Relaxed structures: WB2

In WB2, every W atom was replaced by Nb or Re. Each began in the structure of WB2, and the atoms and the lattice relaxed within its symmetry.

WB2 (P63/mmc), relaxed in r2SCAN (our DFT code):
{"group": "P6_3/mmc", "cell": {"a": 3.01, "c": 13.968}, "sites": [["B", "2b", 0, 0, 0.25], ["B", "2c", "1/3", "2/3", 0.25], ["B", "4f", "1/3", "2/3", 0.0231], ["W", "4f", "1/3", "2/3", 0.6355]]}

WB2 (P63/mmc), relaxed in LDA (GPAW):
{"group": "P6_3/mmc", "cell": {"a": 2.978, "c": 13.86}, "sites": [["B", "2b", 0, 0, 0.25], ["B", "2c", "1/3", "2/3", 0.25], ["B", "4f", "1/3", "2/3", 0.023], ["W", "4f", "1/3", "2/3", 0.6354]]}

WB2 (P63/mmc), relaxed in MS-PBEl (VASP):
{"group": "P6_3/mmc", "cell": {"a": 3.005, "c": 14.031}, "sites": [["B", "2b", 0, 0, 0.25], ["B", "2c", "1/3", "2/3", 0.25], ["B", "4f", "1/3", "2/3", 0.0227], ["W", "4f", "1/3", "2/3", 0.6351]]}

WB2 (P63/mmc), relaxed in HSE06 (our DFT code):
{"group": "P6_3/mmc", "cell": {"a": 3.006, "c": 13.894}, "sites": [["B", "2b", 0, 0, 0.25], ["B", "2c", "1/3", "2/3", 0.25], ["B", "4f", "1/3", "2/3", 0.0236], ["W", "4f", "1/3", "2/3", 0.6359]]}

NbB2 (P63/mmc), relaxed in r2SCAN (our DFT code):
{"group": "P6_3/mmc", "cell": {"a": 3.054, "c": 14.665}, "sites": [["B", "2b", 0, 0, 0.25], ["B", "2c", "1/3", "2/3", 0.25], ["B", "4f", "1/3", "2/3", 0.0193], ["Nb", "4f", "1/3", "2/3", 0.6353]]}

NbB2 (P63/mmc), relaxed in PBEsol (our DFT code):
{"group": "P6_3/mmc", "cell": {"a": 3.04, "c": 14.57}, "sites": [["B", "2b", 0, 0, 0.25], ["B", "2c", "1/3", "2/3", 0.25], ["B", "4f", "1/3", "2/3", 0.0197], ["Nb", "4f", "1/3", "2/3", 0.6357]]}

NbB2 (P63/mmc), relaxed in MS-PBEl (VASP):
{"group": "P6_3/mmc", "cell": {"a": 3.049, "c": 14.684}, "sites": [["B", "2b", 0, 0, 0.25], ["B", "2c", "1/3", "2/3", 0.25], ["B", "4f", "1/3", "2/3", 0.0193], ["Nb", "4f", "1/3", "2/3", 0.6351]]}

NbB2 (P63/mmc), relaxed in HSE06 (our DFT code):
{"group": "P6_3/mmc", "cell": {"a": 3.043, "c": 14.574}, "sites": [["B", "2b", 0, 0, 0.25], ["B", "2c", "1/3", "2/3", 0.25], ["B", "4f", "1/3", "2/3", 0.0195], ["Nb", "4f", "1/3", "2/3", 0.6353]]}

ReB2 (P63/mmc), unstable to distortion according to a learned potential, relaxed in PBEsol (our DFT code):
{"group": "P6_3/mmc", "cell": {"a": 2.963, "c": 13.908}, "sites": [["B", "2b", 0, 0, 0.25], ["B", "2c", "1/3", "2/3", 0.25], ["B", "4f", "1/3", "2/3", 0.0236], ["Re", "4f", "1/3", "2/3", 0.6309]]}

ReB2 (P63/mmc), unstable to distortion according to a learned potential, relaxed in LDA (GPAW):
{"group": "P6_3/mmc", "cell": {"a": 2.94, "c": 13.824}, "sites": [["B", "2b", 0, 0, 0.25], ["B", "2c", "1/3", "2/3", 0.25], ["B", "4f", "1/3", "2/3", 0.0234], ["Re", "4f", "1/3", "2/3", 0.6308]]}

ReB2 (P63/mmc), unstable to distortion according to a learned potential, relaxed in MS-PBEl (VASP):
{"group": "P6_3/mmc", "cell": {"a": 2.963, "c": 14.059}, "sites": [["B", "2b", 0, 0, 0.25], ["B", "2c", "1/3", "2/3", 0.25], ["B", "4f", "1/3", "2/3", 0.0231], ["Re", "4f", "1/3", "2/3", 0.63]]}

ReB2 (P63/mmc), unstable to distortion according to a learned potential, relaxed in HSE06 (our DFT code):
{"group": "P6_3/mmc", "cell": {"a": 2.959, "c": 13.907}, "sites": [["B", "2b", 0, 0, 0.25], ["B", "2c", "1/3", "2/3", 0.25], ["B", "4f", "1/3", "2/3", 0.0237], ["Re", "4f", "1/3", "2/3", 0.6304]]}

NbB2 (P63/mmc), held on the lattice of WB2, relaxed in r2SCAN (our DFT code):
{"group": "P6_3/mmc", "cell": {"a": 3.01, "c": 13.969}, "sites": [["B", "2b", 0, 0, 0.25], ["B", "2c", "1/3", "2/3", 0.25], ["B", "4f", "1/3", "2/3", 0.0205], ["Nb", "4f", "1/3", "2/3", 0.6367]]}

NbB2 (P63/mmc), held on the lattice of WB2, relaxed in PBEsol (our DFT code):
{"group": "P6_3/mmc", "cell": {"a": 3.0, "c": 13.944}, "sites": [["B", "2b", 0, 0, 0.25], ["B", "2c", "1/3", "2/3", 0.25], ["B", "4f", "1/3", "2/3", 0.0208], ["Nb", "4f", "1/3", "2/3", 0.6369]]}

NbB2 (P63/mmc), held on the lattice of WB2, relaxed in MS-PBEl (VASP):
{"group": "P6_3/mmc", "cell": {"a": 3.005, "c": 14.032}, "sites": [["B", "2b", 0, 0, 0.25], ["B", "2c", "1/3", "2/3", 0.25], ["B", "4f", "1/3", "2/3", 0.0204], ["Nb", "4f", "1/3", "2/3", 0.6363]]}

NbB2 (P63/mmc), held on the lattice of WB2, relaxed in HSE06 (our DFT code):
{"group": "P6_3/mmc", "cell": {"a": 3.006, "c": 13.894}, "sites": [["B", "2b", 0, 0, 0.25], ["B", "2c", "1/3", "2/3", 0.25], ["B", "4f", "1/3", "2/3", 0.0206], ["Nb", "4f", "1/3", "2/3", 0.6367]]}
